ZrWC (P-62m)

The starting structure is that of ZrRuSi (P-62m), with Si replaced by C and Ru replaced by W.

r2SCAN: meta-GGA DFT (our DFT code), gave the structure
HSE06: hybrid DFT (our DFT code), at the r2SCAN geometry
PBEsol: plane-wave DFT (our DFT code), relaxed for itself
HSE12+SOC: hybrid DFT (our DFT code), at the r2SCAN geometry

Computing times, on virtual CPUs of a shared AMD EPYC server
Method | k-points | One run
r2SCAN (our DFT code) | 6×6×10 | 50 s on 1 CPU
r2SCAN (VASP) | 6×6×10 | not given
PBEsol (our DFT code) | 6×6×10 | 27 s on 1 CPU
LAK (VASP) | 6×6×10 | not given
SCAN+rVV10 (VASP) | 6×6×10 | not given
HSE06 (our DFT code) | 6×6×10 | 93 s on 6 CPUs
HSE12+SOC (our DFT code) | 6×6×10 | 3.8 min on 16 CPUs
RPA@r2SCAN (VASP) | n/a | not given
One run is the wall time to compute the 9-atom cell from scratch, at fixed geometry with those k-points, plus any analysis of its bands, orbitals and charges, which differs between methods. The RPA's time for a cell covers about twenty starts of its program, on the primitive cell and several k-meshes, which count as one run.

The formation energy's elemental references include diamond-cubic C. HSE06 tends to make a metal's bands too wide and its moments too large, so a GGA is often nearer to measurement. HSE12+SOC tends to make a metal's bands too wide and its moments too large, so a GGA is often nearer to measurement. HSE12 is a refit of the screened hybrid HSE06, with more exact exchange. The density of states is a broadened average over interpolated bands, and can be 20% or more from the value at the Fermi level itself.

Hexagonal, P-62m (No. 189), with a = 6.548 Å, c = 3.257 Å
C 1b (0, 0, 1/2), 2c (1/3, 2/3, 0)
Zr 3g (0, 0.5892, 1/2)
W 3f (0, 0.2454, 0)

Property | Method and value
Formation energy (eV/atom) | r2SCAN gives 0.060, PBEsol gives 0.029
Volume per atom (Å³) | r2SCAN gives 13.44, PBEsol gives 13.16
Bulk modulus (GPa) | PBEsol gives 254
Density of states at E_F (states/eV per atom) | r2SCAN gives 0.71, HSE06 gives 0.60, PBEsol gives 0.71, HSE12+SOC gives 0.36
Shear modulus (GPa) | PBEsol gives 116
Debye temperature from elasticity (K) | PBEsol gives 436

It has no band gap in r2SCAN, and the states at the Fermi level are mainly W d and Zr d. It has none in HSE06 or HSE12+SOC either.

At 0 K, PBEsol finds an imaginary vibration in a supercell of 144 atoms, which may only come from too few k-points. In r2SCAN it is unstable against its elements. The RPA's numerical error is about 5 meV per atom in a crystal with a clear gap and 15 in one without, or at times three times that, so it doesn't resolve smaller differences. In RPA@r2SCAN (VASP), at the r2SCAN geometry, this crystal's formation energy from the elements is 0.047 eV/atom.